Relaxed structures: InAu2Sb

Films of InAu2Sb with (100) faces were cut to different thicknesses. Each has the bulk's composition, and bare surfaces. Indices refer to the conventional cell of the ordered crystal (Pmmn). The in-plane lattice was held at the bulk's, and all atoms relaxed.

The (100) surface of InAu2Sb (Pmmn), 4.4 Å film, relaxed in PBEsol (VASP):
8
Lattice="5.5172 0 0 0 7.426 0 0 0 15.1915" pbc="T T F"
Sb 2.759 7.402 5.685
In 0 3.721 6.839
Au 1.38 1.427 7.575
Au 4.138 1.427 7.575
Au 1.379 5.999 7.616
Au 4.138 5.999 7.616
In 2.759 3.705 8.353
Sb 0 0.024 9.507

The (100) surface of InAu2Sb (Pmmn), 6.6 Å film, relaxed in PBEsol (VASP):
12
Lattice="5.5172 0 0 0 7.426 0 0 0 17.383" pbc="T T F"
Sb 2.759 0.627 6.39
Au 1.395 5.625 6.642
Au 4.122 5.625 6.642
In 0 3.192 6.708
Au 1.4 1.733 8.692
Au 4.118 1.733 8.692
In 2.759 4.192 8.692
Sb 0 6.8 8.692
In 0 3.192 10.675
Au 1.395 5.625 10.741
Au 4.122 5.625 10.741
Sb 2.759 0.627 10.993

The (100) surface of InAu2Sb (Pmmn), 8.8 Å film, relaxed in PBEsol (VASP):
16
Lattice="5.5172 0 0 0 7.426 0 0 0 19.5745" pbc="T T F"
Sb 2.759 0.626 6.483
In 0 3.225 6.586
Au 1.41 5.616 6.7
Au 4.107 5.616 6.7
Au 1.374 1.814 8.624
Au 4.143 1.814 8.624
Sb 0 6.78 8.737
In 2.759 4.268 8.831
In 0 3.158 10.743
Sb 2.759 0.646 10.838
Au 1.385 5.612 10.95
Au 4.132 5.612 10.95
Au 1.349 1.81 12.875
Au 4.168 1.81 12.875
In 2.759 4.201 12.988
Sb 0 6.8 13.091
